Relaxed structures: GeC

Biaxial strain was applied to GeC in the (110) plane. Positive strain is tensile. The atoms and the rest of the lattice relaxed, so that the only stress is the imposed one.

GeC (F-43m), relaxed in WC (SIESTA):
{"group": "F-43m", "cell": {"a": 4.599}, "sites": [["C", "4d", 0.25, 0.25, 0.75], ["Ge", "4a", 0, 0, 0]]}

GeC (F-43m), -0.75% biaxial strain in the (110) plane, relaxed in PBEsol (VASP):
{"group": "Imm2", "cell": {"a": 3.203, "b": 3.236, "c": 4.529}, "sites": [["C", "2b", 0, 0.5, 0.7506], ["Ge", "2a", 0, 0, 0.9994]]}

GeC (F-43m), -0.75% biaxial strain in the (110) plane, relaxed in LDA (GPAW):
{"group": "Imm2", "cell": {"a": 3.188, "b": 3.222, "c": 4.509}, "sites": [["C", "2b", 0, 0.5, 0.2494], ["Ge", "2a", 0, 0, 0.0006]]}

GeC (F-43m), -0.75% biaxial strain in the (110) plane, relaxed in WC (SIESTA):
{"group": "Imm2", "cell": {"a": 3.228, "b": 3.26, "c": 4.564}, "sites": [["C", "2b", 0, 0.5, 0.7505], ["Ge", "2a", 0, 0, 0.9995]]}

GeC (F-43m), -1.5% biaxial strain in the (110) plane, relaxed in PBEsol (VASP):
{"group": "Imm2", "cell": {"a": 3.179, "b": 3.245, "c": 4.495}, "sites": [["C", "2b", 0, 0.5, 0.7512], ["Ge", "2a", 0, 0, 0.9988]]}

GeC (F-43m), -1.5% biaxial strain in the (110) plane, relaxed in LDA (GPAW):
{"group": "Imm2", "cell": {"a": 3.164, "b": 3.232, "c": 4.475}, "sites": [["C", "2b", 0, 0.5, 0.7513], ["Ge", "2a", 0, 0, 0.9987]]}

GeC (F-43m), -1.5% biaxial strain in the (110) plane, relaxed in WC (SIESTA):
{"group": "Imm2", "cell": {"a": 3.203, "b": 3.269, "c": 4.53}, "sites": [["C", "2b", 0, 0.5, 0.7511], ["Ge", "2a", 0, 0, 0.9989]]}

GeC (F-43m), -2.25% biaxial strain in the (110) plane, relaxed in PBEsol (VASP):
{"group": "Imm2", "cell": {"a": 3.154, "b": 3.256, "c": 4.461}, "sites": [["C", "2b", 0, 0.5, 0.7519], ["Ge", "2a", 0, 0, 0.9981]]}

GeC (F-43m), -2.25% biaxial strain in the (110) plane, relaxed in LDA (GPAW):
{"group": "Imm2", "cell": {"a": 3.14, "b": 3.243, "c": 4.441}, "sites": [["C", "2b", 0, 0.5, 0.7521], ["Ge", "2a", 0, 0, 0.9979]]}

GeC (F-43m), -2.25% biaxial strain in the (110) plane, relaxed in WC (SIESTA):
{"group": "Imm2", "cell": {"a": 3.179, "b": 3.279, "c": 4.495}, "sites": [["C", "2b", 0, 0.5, 0.2482], ["Ge", "2a", 0, 0, 0.0018]]}

GeC (F-43m), -2.25% biaxial strain in the (110) plane, other dimensions held, relaxed in PBEsol (VASP):
{"group": "Imm2", "cell": {"a": 3.154, "b": 3.227, "c": 4.461}, "sites": [["C", "2b", 0, 0.5, 0.7514], ["Ge", "2a", 0, 0, 0.9986]]}

GeC (F-43m), -2.25% biaxial strain in the (110) plane, other dimensions held, relaxed in LDA (GPAW):
{"group": "Imm2", "cell": {"a": 3.14, "b": 3.212, "c": 4.441}, "sites": [["C", "2b", 0, 0.5, 0.7516], ["Ge", "2a", 0, 0, 0.9984]]}

GeC (F-43m), -2.25% biaxial strain in the (110) plane, other dimensions held, relaxed in WC (SIESTA):
{"group": "Imm2", "cell": {"a": 3.179, "b": 3.252, "c": 4.495}, "sites": [["C", "2b", 0, 0.5, 0.2486], ["Ge", "2a", 0, 0, 0.0014]]}
